Relaxed structures: MoAs

In MoAs, one Mo atom in 16 (site 2 of 2) was replaced by Sb or W. All runs used one cell of 32 atoms, in which the atoms and the lattice relaxed.

Sb substituting for Mo (site 2 of 2) in MoAs (P63/mmc), 1 in 16, relaxed in r2SCAN:
{"group": "P-3m1", "cell": {"a": 6.786, "c": 13.355}, "sites": [["As", "2d", "1/3", "2/3", 0.6255], ["As", "2d", "1/3", "2/3", 0.8777], ["As", "6i", 0.1665, 0.333, 0.1242], ["As", "6i", 0.1745, 0.3491, 0.366], ["Mo", "1a", 0, 0, 0], ["Mo", "2c", 0, 0, 0.2485], ["Mo", "3e", 0, 0.5, 0], ["Mo", "3f", 0, 0.5, 0.5], ["Mo", "6i", 0.0033, 0.5017, 0.7541], ["Sb", "1b", 0, 0, 0.5]]}

Sb substituting for Mo (site 2 of 2) in MoAs (P63/mmc), 1 in 16, relaxed in PBEsol:
{"group": "P-3m1", "cell": {"a": 6.698, "c": 13.386}, "sites": [["As", "2d", "1/3", "2/3", 0.6257], ["As", "2d", "1/3", "2/3", 0.8777], ["As", "6i", 0.1664, 0.3328, 0.1241], ["As", "6i", 0.1744, 0.3488, 0.3663], ["Mo", "1a", 0, 0, 0], ["Mo", "2c", 0, 0, 0.2483], ["Mo", "3e", 0, 0.5, 0], ["Mo", "3f", 0, 0.5, 0.5], ["Mo", "6i", 0.003, 0.5015, 0.7544], ["Sb", "1b", 0, 0, 0.5]]}

W substituting for Mo (site 2 of 2) in MoAs (P63/mmc), 1 in 16, relaxed in r2SCAN:
{"group": "P-3m1", "cell": {"a": 6.696, "c": 13.317}, "sites": [["As", "2d", "1/3", "2/3", 0.6259], ["As", "2d", "1/3", "2/3", 0.8742], ["As", "6i", 0.1666, 0.3333, 0.3743], ["As", "6i", 0.1667, 0.3334, 0.1257], ["Mo", "1a", 0, 0, 0], ["Mo", "2c", 0, 0, 0.2497], ["Mo", "3e", 0, 0.5, 0], ["Mo", "3f", 0, 0.5, 0.5], ["Mo", "6i", 0.0002, 0.5001, 0.75], ["W", "1b", 0, 0, 0.5]]}

W substituting for Mo (site 2 of 2) in MoAs (P63/mmc), 1 in 16, relaxed in PBEsol:
{"group": "P-3m1", "cell": {"a": 6.622, "c": 13.321}, "sites": [["As", "2d", "1/3", "2/3", 0.6259], ["As", "2d", "1/3", "2/3", 0.8743], ["As", "6i", 0.1667, 0.3333, 0.1257], ["As", "6i", 0.1668, 0.3336, 0.3741], ["Mo", "1a", 0, 0, 0], ["Mo", "2c", 0, 0, 0.2497], ["Mo", "3e", 0, 0.5, 0], ["Mo", "3f", 0, 0.5, 0.5], ["Mo", "6i", 0.0002, 0.5001, 0.7501], ["W", "1b", 0, 0, 0.5]]}
